Relaxed structures: Ta4Nb5

Films of Ta4Nb5 with (100) faces were cut to different thicknesses. Each has the bulk's composition, and bare surfaces. The in-plane lattice was held at the bulk's, and all atoms relaxed.

The (100) surface of Ta4Nb5 (I4/mmm), 4.9 Å film, relaxed in r2SCAN:
9
Lattice="9.916 0 0 0 3.2998 0 0 0 16.2575" pbc="T T F"
Nb 0 0 6.698
Ta 3.311 0 6.714
Ta 6.605 0 6.714
Nb 1.645 1.65 8.129
Nb 4.958 1.65 8.129
Nb 8.271 1.65 8.129
Ta 3.311 0 9.544
Ta 6.605 0 9.544
Nb 0 0 9.559

The (100) surface of Ta4Nb5 (I4/mmm), 4.9 Å film, relaxed in PBEsol:
9
Lattice="9.8307 0 0 0 3.2727 0 0 0 16.2575" pbc="T T F"
Nb 0 0 6.699
Ta 3.279 0 6.713
Ta 6.552 0 6.713
Nb 1.628 1.636 8.129
Nb 4.915 1.636 8.129
Nb 8.203 1.636 8.129
Ta 3.279 0 9.544
Ta 6.552 0 9.544
Nb 0 0 9.559

The (100) surface of Ta4Nb5 (I4/mmm), 9.8 Å film, relaxed in r2SCAN:
18
Lattice="9.916 0 0 0 3.2998 0 0 0 21.1729" pbc="T T F"
Nb 0 0 6.626
Ta 3.298 0 6.685
Ta 6.618 0 6.685
Nb 1.636 1.65 8.095
Nb 4.958 1.65 8.078
Nb 8.28 1.65 8.095
Nb 0 0 9.726
Ta 3.307 0 9.715
Ta 6.609 0 9.715
Nb 4.958 1.65 11.447
Ta 1.651 1.65 11.458
Ta 8.265 1.65 11.458
Nb 0 0 13.095
Nb 3.322 0 13.078
Nb 6.594 0 13.078
Ta 1.66 1.65 14.488
Nb 4.958 1.65 14.547
Ta 8.256 1.65 14.488

The (100) surface of Ta4Nb5 (I4/mmm), 9.8 Å film, relaxed in PBEsol:
18
Lattice="9.8307 0 0 0 3.2727 0 0 0 21.1729" pbc="T T F"
Nb 0 0 6.652
Ta 3.27 0 6.697
Ta 6.561 0 6.697
Nb 1.622 1.636 8.117
Nb 4.915 1.636 8.1
Nb 8.209 1.636 8.117
Nb 0 0 9.732
Ta 3.279 0 9.721
Ta 6.552 0 9.721
Nb 4.915 1.636 11.441
Ta 1.637 1.636 11.452
Ta 8.194 1.636 11.452
Nb 0 0 13.073
Nb 3.293 0 13.056
Nb 6.537 0 13.056
Ta 1.646 1.636 14.476
Nb 4.915 1.636 14.521
Ta 8.185 1.636 14.476

The (100) surface of Ta4Nb5 (I4/mmm), 14.7 Å film, relaxed in r2SCAN:
27
Lattice="9.916 0 0 0 3.2998 0 0 0 26.0884" pbc="T T F"
Nb 0 0 6.608
Ta 3.303 0 6.666
Ta 6.613 0 6.666
Nb 1.637 1.65 8.065
Nb 4.958 1.65 8.052
Nb 8.279 1.65 8.065
Nb 0 0 9.699
Ta 3.307 0 9.693
Ta 6.609 0 9.693
Ta 1.649 1.65 11.425
Nb 4.958 1.65 11.416
Ta 8.267 1.65 11.425
Nb 0 0 13.044
Nb 3.315 0 13.044
Nb 6.601 0 13.044
Ta 1.649 1.65 14.663
Nb 4.958 1.65 14.672
Ta 8.267 1.65 14.663
Nb 0 0 16.39
Ta 3.307 0 16.395
Ta 6.609 0 16.395
Nb 1.637 1.65 18.024
Nb 4.958 1.65 18.036
Nb 8.279 1.65 18.024
Ta 3.303 0 19.423
Ta 6.613 0 19.423
Nb 0 0 19.48

The (100) surface of Ta4Nb5 (I4/mmm), 14.7 Å film, relaxed in PBEsol:
27
Lattice="9.8307 0 0 0 3.2727 0 0 0 26.0884" pbc="T T F"
Nb 0 0 6.65
Ta 3.272 0 6.692
Ta 6.559 0 6.692
Nb 1.622 1.636 8.107
Nb 4.915 1.636 8.09
Nb 8.208 1.636 8.107
Nb 0 0 9.726
Ta 3.28 0 9.718
Ta 6.551 0 9.718
Ta 1.636 1.636 11.44
Nb 4.915 1.636 11.433
Ta 8.195 1.636 11.44
Nb 0 0 13.044
Nb 3.287 0 13.044
Nb 6.544 0 13.044
Ta 1.636 1.636 14.648
Ta 8.195 1.636 14.648
Nb 4.915 1.636 14.656
Nb 0 0 16.362
Ta 3.28 0 16.371
Ta 6.551 0 16.371
Nb 1.622 1.636 17.981
Nb 4.915 1.636 17.999
Nb 8.208 1.636 17.981
Nb 0 0 19.439
Ta 3.272 0 19.396
Ta 6.559 0 19.396

The (100) surface of Ta4Nb5 (I4/mmm), 19.7 Å film, relaxed in r2SCAN:
36
Lattice="9.916 0 0 0 3.2998 0 0 0 31.0038" pbc="T T F"
Nb 0 0 6.589
Ta 3.301 0 6.65
Ta 6.615 0 6.65
Nb 1.637 1.65 8.048
Nb 4.958 1.65 8.035
Nb 8.279 1.65 8.048
Nb 0 0 9.682
Ta 3.308 0 9.682
Ta 6.608 0 9.682
Ta 1.646 1.65 11.401
Nb 4.958 1.65 11.395
Ta 8.27 1.65 11.401
Nb 0 0 13.012
Nb 3.315 0 13.011
Nb 6.601 0 13.011
Ta 1.647 1.65 14.655
Nb 4.958 1.65 14.665
Ta 8.269 1.65 14.655
Nb 0 0 16.339
Ta 3.311 0 16.349
Ta 6.605 0 16.349
Nb 1.643 1.65 17.993
Nb 4.958 1.65 17.992
Nb 8.273 1.65 17.993
Nb 0 0 19.609
Ta 3.312 0 19.603
Ta 6.604 0 19.603
Ta 1.65 1.65 21.322
Nb 4.958 1.65 21.321
Ta 8.266 1.65 21.322
Nb 0 0 22.969
Nb 3.321 0 22.956
Nb 6.595 0 22.956
Ta 1.657 1.65 24.354
Nb 4.958 1.65 24.414
Ta 8.259 1.65 24.354

The (100) surface of Ta4Nb5 (I4/mmm), 19.7 Å film, relaxed in PBEsol:
36
Lattice="9.8307 0 0 0 3.2727 0 0 0 31.0038" pbc="T T F"
Nb 0 0 6.652
Ta 3.27 0 6.699
Ta 6.561 0 6.699
Nb 1.623 1.636 8.108
Nb 4.915 1.636 8.089
Nb 8.208 1.636 8.108
Nb 0 0 9.729
Ta 3.281 0 9.727
Ta 6.55 0 9.727
Ta 1.633 1.636 11.43
Nb 4.915 1.636 11.428
Ta 8.198 1.636 11.43
Nb 0 0 13.03
Nb 3.287 0 13.03
Nb 6.544 0 13.03
Ta 1.634 1.636 14.662
Nb 4.915 1.636 14.673
Ta 8.196 1.636 14.662
Nb 0 0 16.331
Ta 3.281 0 16.342
Ta 6.55 0 16.342
Nb 1.629 1.636 17.974
Nb 4.915 1.636 17.974
Nb 8.202 1.636 17.974
Nb 0 0 19.576
Ta 3.282 0 19.574
Ta 6.548 0 19.574
Ta 1.634 1.636 21.277
Nb 4.915 1.636 21.274
Ta 8.196 1.636 21.277
Nb 0 0 22.915
Nb 3.293 0 22.896
Nb 6.538 0 22.896
Ta 1.646 1.636 24.305
Ta 8.185 1.636 24.305
Nb 4.915 1.636 24.352
